Relaxed structures: BaNbNiAs2

One point defect at a time was put into BaNbNiAs2: As vacancy; Ba vacancy; Ni interstitial. The perfect cell has 25 atoms. Its lattice was held, and the atoms relaxed.

BaNbNiAs2 (I-4m2), relaxed in r2SCAN+rVV10:
{"group": "I-4m2", "cell": {"a": 4.01, "c": 13.628}, "sites": [["As", "4e", 0, 0, 0.3597], ["Ba", "2a", 0, 0, 0], ["Nb", "2c", 0, 0.5, 0.25], ["Ni", "2d", 0, 0.5, 0.75]]}

A neutral As vacancy in BaNbNiAs2 (I-4m2), 25-atom cell, relaxed in r2SCAN:
24
Lattice="-8.0558 -4.0279 0 4.0279 -8.0558 0 2.014 6.0419 6.854" pbc="T T T"
Ba -4.028 -8.056 0.006
Ba 0.007 -8.034 0.068
Ba -0.007 -4.05 0.068
As 2.009 -2.059 1.942
As -6.037 -1.969 1.942
As -2.014 -2.014 1.869
As -1.993 -6.04 1.988
As 1.993 -6.044 1.988
Ni -4.033 -6.087 3.369
Ni 0 -6.042 3.418
Ni -4.047 -1.986 3.37
Ni 0.019 -2.042 3.37
Nb 2.014 0 3.371
Ni 0.005 2.059 3.369
Nb -1.998 -3.989 3.459
Nb -2.03 -0.039 3.459
Nb -2.415 -8.049 3.568
Nb 2.415 -4.035 3.568
As 0.137 -4.012 4.811
As -4.165 -0.016 4.811
As -4.052 -4.061 4.887
As 0.024 0.033 4.887
Ba -2.021 -6.006 6.853
Ba -2.007 1.978 6.853

A neutral As vacancy in BaNbNiAs2 (I-4m2), 25-atom cell, relaxed in PBEsol:
24
Lattice="-7.9811 -3.9905 0 3.9905 -7.9811 0 1.9953 5.9858 6.7091" pbc="T T T"
Ba -3.997 -11.927 0.018
Ba -3.984 -4.035 0.018
Ba 0.019 -7.96 0.065
Ba -0.019 -4.012 0.065
As -1.995 -1.995 1.815
As -1.965 -6 1.918
As 1.965 -5.972 1.918
As 1.985 -2.052 1.868
As -5.975 -1.938 1.868
Ni -3.992 -5.954 3.247
Ni 0.002 1.963 3.247
Ni -4.022 -1.96 3.317
Ni 0.031 -2.031 3.317
Nb 1.995 0 3.304
Ni 0 -5.986 3.356
Nb -1.977 -3.96 3.398
Nb -2.014 -0.031 3.398
Nb -2.396 -7.975 3.492
Nb 2.396 -3.996 3.492
As 0.152 -3.981 4.743
As -4.143 -0.01 4.743
As -4.014 -4.001 4.821
As 0.023 0.011 4.821
Ba -1.995 -1.995 6.703

A neutral As vacancy in BaNbNiAs2 (I-4m2), 25-atom cell, relaxed in r2SCAN+rVV10:
24
Lattice="-8.0193 -4.0097 0 4.0097 -8.0193 0 2.0048 6.0145 6.8138" pbc="T T T"
Ba -4.01 -8.019 0.002
Ba 0.01 -7.996 0.061
Ba -0.01 -4.033 0.061
As -2.005 -2.005 1.842
As 1.998 -2.053 1.919
As -6.008 -1.956 1.919
As -1.982 -6.019 1.967
As 1.982 -6.01 1.967
Ni -4.014 -6.045 3.348
Ni 0.004 2.035 3.348
Ni 0 -6.014 3.403
Nb -1.99 -3.971 3.437
Ni -4.029 -1.974 3.354
Ni 0.019 -2.035 3.354
Nb -2.02 -0.039 3.437
Nb 2.005 0 3.352
Nb -2.402 -8.014 3.553
Nb 2.402 -4.015 3.553
As 0.136 -3.995 4.8
As -4.146 -0.015 4.8
As -4.033 -4.037 4.872
As 0.024 0.027 4.872
Ba -2.012 -5.976 6.812
Ba -1.998 1.967 6.812

A neutral Ba vacancy in BaNbNiAs2 (I-4m2), 25-atom cell, relaxed in r2SCAN:
{"group": "I-4", "cell": {"a": 9.007, "c": 13.708}, "sites": [["As", "4e", 0, 0, 0.361], ["As", "8g", 0.098, 0.6995, 0.8586], ["As", "8g", 0.1048, 0.6956, 0.1446], ["Ba", "8g", 0.124, 0.6918, 0.4996], ["Nb", "2d", 0, 0.5, 0.75], ["Nb", "8g", 0.0961, 0.1943, 0.2473], ["Ni", "2c", 0, 0.5, 0.25], ["Ni", "8g", 0.1032, 0.2039, 0.7476]]}

A neutral Ba vacancy in BaNbNiAs2 (I-4m2), 25-atom cell, relaxed in PBEsol:
{"group": "I-4", "cell": {"a": 8.923, "c": 13.418}, "sites": [["As", "4e", 0, 0, 0.3634], ["As", "8g", 0.0976, 0.7, 0.8617], ["As", "8g", 0.1044, 0.6966, 0.1414], ["Ba", "8g", 0.1196, 0.6931, 0.4994], ["Nb", "2d", 0, 0.5, 0.75], ["Nb", "8g", 0.0968, 0.1949, 0.2473], ["Ni", "2c", 0, 0.5, 0.25], ["Ni", "8g", 0.1029, 0.2038, 0.7468]]}

A neutral Ba vacancy in BaNbNiAs2 (I-4m2), 25-atom cell, relaxed in r2SCAN+rVV10:
{"group": "I-4", "cell": {"a": 8.966, "c": 13.628}, "sites": [["As", "4e", 0, 0, 0.1379], ["As", "8g", 0.0977, 0.6998, 0.3598], ["As", "8g", 0.1048, 0.6959, 0.6434], ["Ba", "8g", 0.1221, 0.6923, 0.9995], ["Nb", "2c", 0, 0.5, 0.25], ["Nb", "8g", 0.0962, 0.1943, 0.7472], ["Ni", "2d", 0, 0.5, 0.75], ["Ni", "8g", 0.1032, 0.204, 0.2473]]}

A neutral Ni interstitial in BaNbNiAs2 (I-4m2), 25-atom cell, relaxed in r2SCAN:
{"group": "I-4", "cell": {"a": 9.007, "c": 13.708}, "sites": [["As", "4f", 0, 0.5, 0.5912], ["As", "8g", 0.1099, 0.2236, 0.3693], ["As", "8g", 0.1125, 0.2046, 0.0989], ["Ba", "2c", 0, 0.5, 0.25], ["Ba", "8g", 0.0901, 0.2066, 0.7583], ["Nb", "2a", 0, 0, 0], ["Nb", "8g", 0.0888, 0.7388, 0.5004], ["Ni", "4e", 0, 0, 0.4165], ["Ni", "8g", 0.0959, 0.6972, 0.0077]]}

A neutral Ni interstitial in BaNbNiAs2 (I-4m2), 25-atom cell, relaxed in PBEsol:
{"group": "I-4", "cell": {"a": 8.923, "c": 13.418}, "sites": [["As", "4f", 0, 0.5, 0.5932], ["As", "8g", 0.1101, 0.2253, 0.3675], ["As", "8g", 0.1131, 0.2048, 0.1024], ["Ba", "2c", 0, 0.5, 0.25], ["Ba", "8g", 0.0894, 0.2078, 0.7579], ["Nb", "2a", 0, 0, 0], ["Nb", "8g", 0.0899, 0.7379, 0.5003], ["Ni", "4e", 0, 0, 0.4147], ["Ni", "8g", 0.0938, 0.6981, 0.0077]]}

A neutral Ni interstitial in BaNbNiAs2 (I-4m2), 25-atom cell, relaxed in r2SCAN+rVV10:
{"group": "I-4", "cell": {"a": 8.966, "c": 13.628}, "sites": [["As", "4f", 0, 0.5, 0.5921], ["As", "8g", 0.1101, 0.2241, 0.3686], ["As", "8g", 0.1123, 0.2047, 0.1002], ["Ba", "2c", 0, 0.5, 0.25], ["Ba", "8g", 0.0897, 0.2071, 0.758], ["Nb", "2a", 0, 0, 0], ["Nb", "8g", 0.0891, 0.7386, 0.5003], ["Ni", "4e", 0, 0, 0.4162], ["Ni", "8g", 0.0956, 0.6974, 0.0075]]}
